Relaxed structures: Pd6NiIn5

Films of Pd6NiIn5 with (001) faces were cut to different thicknesses. Each has the bulk's composition, and bare surfaces. Indices refer to the conventional cell of the ordered crystal (Immm). On the tetragonal axes of the simpler crystal in which Ni and In aren't told apart, (001) is of the type {110}. The in-plane lattice was held at the bulk's, and all atoms relaxed.

Pd6NiIn5 (Immm), relaxed in PBEsol:
{"group": "Immm", "cell": {"a": 4.24, "b": 7.184, "c": 12.915}, "sites": [["In", "2d", 0, 0.5, 0], ["In", "4i", 0, 0, 0.3256], ["In", "4j", 0, 0.5, 0.3537], ["Ni", "2a", 0, 0, 0], ["Pd", "4h", 0, 0.2328, 0.5], ["Pd", "8l", 0, 0.25, 0.1646]]}

Pd6NiIn5 (Immm), relaxed in r2SCAN+rVV10:
{"group": "Immm", "cell": {"a": 4.282, "b": 7.094, "c": 13.006}, "sites": [["In", "2d", 0, 0.5, 0], ["In", "4i", 0, 0, 0.3268], ["In", "4j", 0, 0.5, 0.3517], ["Ni", "2a", 0, 0, 0], ["Pd", "4h", 0, 0.2348, 0.5], ["Pd", "8l", 0, 0.2498, 0.165]]}

The (001) surface of Pd6NiIn5 (Immm), 6.5 Å film, relaxed in r2SCAN:
12
Lattice="7.1528 0 0 0 4.2922 0 0 0 17.5057" pbc="T T F"
In 0 0 6.359
In 3.576 0 6.708
Pd 1.821 2.146 6.773
Pd 5.332 2.146 6.773
Pd 1.745 0 8.753
Pd 5.408 0 8.753
In 0 2.146 8.753
Ni 3.576 2.146 8.753
Pd 1.821 2.146 10.733
Pd 5.332 2.146 10.733
In 3.576 0 10.797
In 0 0 11.147

The (001) surface of Pd6NiIn5 (Immm), 6.5 Å film, relaxed in PBEsol:
12
Lattice="7.1841 0 0 0 4.2402 0 0 0 17.5057" pbc="T T F"
In 0 0 6.377
In 3.592 0 6.718
Pd 1.825 2.12 6.796
Pd 5.359 2.12 6.796
Pd 1.764 0 8.753
Pd 5.42 0 8.753
In 0 2.12 8.753
Ni 3.592 2.12 8.753
Pd 1.825 2.12 10.71
Pd 5.359 2.12 10.71
In 3.592 0 10.788
In 0 0 11.128

The (001) surface of Pd6NiIn5 (Immm), 6.5 Å film, relaxed in r2SCAN+rVV10:
12
Lattice="7.0955 0 0 0 4.2822 0 0 0 17.5057" pbc="T T F"
In 0 0 6.366
In 3.548 0 6.696
Pd 1.806 2.141 6.775
Pd 5.29 2.141 6.775
Pd 1.741 0 8.753
Pd 5.355 0 8.753
In 0 2.141 8.753
Ni 3.548 2.141 8.753
Pd 1.806 2.141 10.731
Pd 5.29 2.141 10.731
In 3.548 0 10.809
In 0 0 11.139

The (001) surface of Pd6NiIn5 (Immm), 12.9 Å film, relaxed in r2SCAN:
24
Lattice="7.1528 0 0 0 4.2922 0 0 0 23.9636" pbc="T T F"
In 0 0 6.294
In 3.576 0 6.728
Pd 1.793 2.146 6.729
Pd 5.36 2.146 6.729
In 0 2.146 8.717
Ni 3.576 2.146 8.691
Pd 1.701 0 8.755
Pd 5.452 0 8.755
In 3.576 0 10.677
Pd 1.813 2.146 10.864
Pd 5.339 2.146 10.864
In 0 0 10.974
In 3.576 2.146 12.989
Pd 1.763 0 13.099
Pd 5.39 0 13.099
In 0 2.146 13.286
In 3.576 0 15.247
Pd 1.876 2.146 15.209
Pd 5.277 2.146 15.209
Ni 0 0 15.273
Pd 1.783 0 17.234
Pd 5.37 0 17.234
In 0 2.146 17.236
In 3.576 2.146 17.67

The (001) surface of Pd6NiIn5 (Immm), 12.9 Å film, relaxed in PBEsol:
24
Lattice="7.1841 0 0 0 4.2402 0 0 0 23.9636" pbc="T T F"
In 0 0 6.361
In 3.592 0 6.776
Pd 1.806 2.12 6.799
Pd 5.378 2.12 6.799
Ni 3.592 2.12 8.742
Pd 1.712 0 8.794
Pd 5.472 0 8.794
In 0 2.12 8.754
In 3.592 0 10.689
Pd 1.808 2.12 10.887
Pd 5.376 2.12 10.887
In 0 0 10.988
In 3.592 2.12 12.976
Pd 1.784 0 13.076
Pd 5.4 0 13.076
In 0 2.12 13.275
Ni 0 0 15.222
In 3.592 0 15.21
Pd 1.88 2.12 15.17
Pd 5.304 2.12 15.17
Pd 1.786 0 17.165
Pd 5.398 0 17.165
In 0 2.12 17.187
In 3.592 2.12 17.603

The (001) surface of Pd6NiIn5 (Immm), 12.9 Å film, relaxed in r2SCAN+rVV10:
24
Lattice="7.0955 0 0 0 4.2822 0 0 0 23.9636" pbc="T T F"
In 0 0 6.319
In 3.548 0 6.716
Pd 1.786 2.141 6.745
Pd 5.31 2.141 6.745
In 0 2.141 8.729
Ni 3.548 2.141 8.712
Pd 1.704 0 8.764
Pd 5.391 0 8.764
In 3.548 0 10.704
Pd 1.798 2.141 10.871
Pd 5.298 2.141 10.871
In 0 0 10.966
In 3.548 2.141 12.998
Pd 1.75 0 13.093
Pd 5.346 0 13.093
In 0 2.141 13.259
In 3.548 0 15.235
Pd 1.844 2.141 15.199
Pd 5.252 2.141 15.199
Ni 0 0 15.251
Pd 1.762 0 17.218
Pd 5.333 0 17.218
In 0 2.141 17.247
In 3.548 2.141 17.645

The (001) surface of Pd6NiIn5 (Immm), 19.4 Å film, relaxed in r2SCAN:
36
Lattice="7.1528 0 0 0 4.2922 0 0 0 30.4215" pbc="T T F"
In 0 0 6.237
In 3.576 0 6.699
Pd 1.779 2.146 6.672
Pd 5.374 2.146 6.672
Ni 3.576 2.146 8.634
Pd 1.696 0 8.706
Pd 5.457 0 8.706
In 0 2.146 8.675
In 3.576 0 10.631
Pd 1.819 2.146 10.8
Pd 5.334 2.146 10.8
In 0 0 10.944
In 3.576 2.146 12.939
Pd 1.777 0 13.044
Pd 5.376 0 13.044
In 0 2.146 13.298
Ni 0 0 15.211
In 3.576 0 15.211
Pd 1.916 2.146 15.211
Pd 5.237 2.146 15.211
In 0 2.146 17.123
Pd 1.777 0 17.377
Pd 5.376 0 17.377
In 3.576 2.146 17.482
In 0 0 19.477
Pd 1.819 2.146 19.622
Pd 5.334 2.146 19.622
In 3.576 0 19.79
Pd 1.696 0 21.716
Pd 5.457 0 21.716
In 0 2.146 21.747
Ni 3.576 2.146 21.787
In 3.576 0 23.723
Pd 1.779 2.146 23.749
Pd 5.374 2.146 23.749
In 0 0 24.185

The (001) surface of Pd6NiIn5 (Immm), 19.4 Å film, relaxed in PBEsol:
36
Lattice="7.1841 0 0 0 4.2402 0 0 0 30.4215" pbc="T T F"
In 0 0 6.347
In 3.592 0 6.787
Pd 1.794 2.12 6.782
Pd 5.39 2.12 6.782
Ni 3.592 2.12 8.728
Pd 1.707 0 8.785
Pd 5.477 0 8.785
In 0 2.12 8.753
In 3.592 0 10.683
Pd 1.813 2.12 10.861
Pd 5.371 2.12 10.861
In 0 0 11.001
In 3.592 2.12 12.961
Pd 1.791 0 13.079
Pd 5.393 0 13.079
In 0 2.12 13.325
Ni 0 0 15.211
In 3.592 0 15.211
Pd 1.923 2.12 15.211
Pd 5.261 2.12 15.211
In 0 2.12 17.096
Pd 1.791 0 17.343
Pd 5.393 0 17.343
In 3.592 2.12 17.461
In 0 0 19.42
Pd 1.813 2.12 19.56
Pd 5.371 2.12 19.56
In 3.592 0 19.738
Pd 1.707 0 21.637
Pd 5.477 0 21.637
In 0 2.12 21.669
Ni 3.592 2.12 21.694
In 3.592 0 23.634
Pd 1.794 2.12 23.639
Pd 5.39 2.12 23.639
In 0 0 24.074

The (001) surface of Pd6NiIn5 (Immm), 19.4 Å film, relaxed in r2SCAN+rVV10:
36
Lattice="7.0955 0 0 0 4.2822 0 0 0 30.4215" pbc="T T F"
In 0 0 6.278
In 3.548 0 6.705
Pd 1.774 2.141 6.706
Pd 5.322 2.141 6.706
Pd 1.697 0 8.731
Pd 5.398 0 8.731
In 0 2.141 8.701
Ni 3.548 2.141 8.674
In 3.548 0 10.671
Pd 1.799 2.141 10.825
Pd 5.297 2.141 10.825
In 0 0 10.951
In 3.548 2.141 12.961
Pd 1.763 0 13.053
Pd 5.332 0 13.053
In 0 2.141 13.279
Ni 0 0 15.211
In 3.548 0 15.211
Pd 1.881 2.141 15.211
Pd 5.215 2.141 15.211
In 0 2.141 17.142
Pd 1.763 0 17.369
Pd 5.332 0 17.369
In 3.548 2.141 17.461
In 0 0 19.47
Pd 1.799 2.141 19.596
Pd 5.297 2.141 19.596
In 3.548 0 19.751
Pd 1.697 0 21.69
Pd 5.398 0 21.69
In 0 2.141 21.721
Ni 3.548 2.141 21.747
In 3.548 0 23.717
Pd 1.774 2.141 23.715
Pd 5.322 2.141 23.715
In 0 0 24.143
